MnNi2GaSn (Pnma)

The starting structure is that of Ni3Sn2 (Pnma), with the Ni on one of its sites replaced by Mn, and the Sn on one of its sites replaced by Ga.

VASP relaxed the atoms and the lattice in PBE, with PBE PAW potentials (Mn_pv, Ni_pv, Ga_d, Sn_d), a 520 eV cutoff, Gaussian smearing of 0.1 eV and 4×5×3 k-points along the computed cell's own vectors. The spins are collinear and spin–orbit coupling is left out, so no moment has an orbital part. An atom's moment is the part within a sphere round it, so the atoms' moments needn't add up to the cell's. In a test, such moments on V to Ni lay typically 0.2 to 0.4 μB from measured ordered moments. In a test, a search of spin orders like the one below ended with antiparallel spins for three in four known antiferromagnets, and with parallel ones for seven in eight ferromagnets.

Computing times, on virtual CPUs of a shared Intel Xeon server
Method | k-points | Work | Runs | Total CPU time
PBE (VASP) | 4×5×3 | 1 cell of 20 atoms, relaxed | 8 | 5.7 h
A total includes any relaxation, mostly from another method's geometry, and further runs for band edges, spin states, other properties or references, whose cells and meshes can differ.

The PBE formation energy is against the pure elements, each relaxed by the same method, and has no fitted corrections. In a test on known compounds, such values lay typically 0.05 eV per atom from measured enthalpies, and over 0.18 in one case of ten. It doesn't show whether the crystal is stable against other compounds.

The crystal is orthorhombic (Pnma). Its 20-atom cell in fractional coordinates:
a, b, c = 6.827, 5.272, 8.287 Å; α, β, γ = 90°, 90°, 90°
Mn 0.9103 0.75 0.3584
Mn 0.0897 0.25 0.6416
Mn 0.4103 0.75 0.1416
Mn 0.5897 0.25 0.8584
Ni 0.2391 0.9946 0.3891
Ni 0.7609 0.4946 0.6109
Ni 0.2609 0.0054 0.8891
Ni 0.2609 0.4946 0.8891
Ni 0.7609 0.0054 0.6109
Ni 0.2391 0.5054 0.3891
Ni 0.7391 0.9946 0.1109
Ni 0.7391 0.5054 0.1109
Ga 0.5442 0.75 0.4309
Ga 0.0442 0.75 0.0691
Ga 0.4558 0.25 0.5691
Ga 0.9558 0.25 0.9309
Sn 0.1019 0.75 0.6544
Sn 0.8981 0.25 0.3456
Sn 0.3981 0.25 0.1544
Sn 0.6019 0.75 0.8456

Spin moments in μB, in the same order of atoms:
PBE: 3.18 3.18 −3.18 −3.18 0.08 0.08 −0.08 −0.08 0.08 0.08 −0.08 −0.08 −0.01 0.01 −0.01 0.01 −0.08 −0.08 0.08 0.08

Property | Method and value
Net spin moment of the 20-atom cell | PBE gives 0.00 μB
Formation energy | PBE gives −0.165 eV/atom
Volume | PBE gives 14.91 Å³ per atom

In PBE the state given has antiparallel spins that cancel, and no gap or one of under 0.1 eV. Its spins started with sizes of 4 μB on Mn. The crystal was first relaxed from a start with parallel spins, and two other patterns of signs were then tried at that geometry. The lower lay 58 meV per atom of Mn below the first state, so it was relaxed in its turn and is the one given. The first had parallel spins, with a net moment of 14.36 μB for this cell. An order that wasn't tried may lie lower. The relaxation kept the symmetry of the atoms and their starting spins. Any distortions of under 0.02 Å were then averaged out.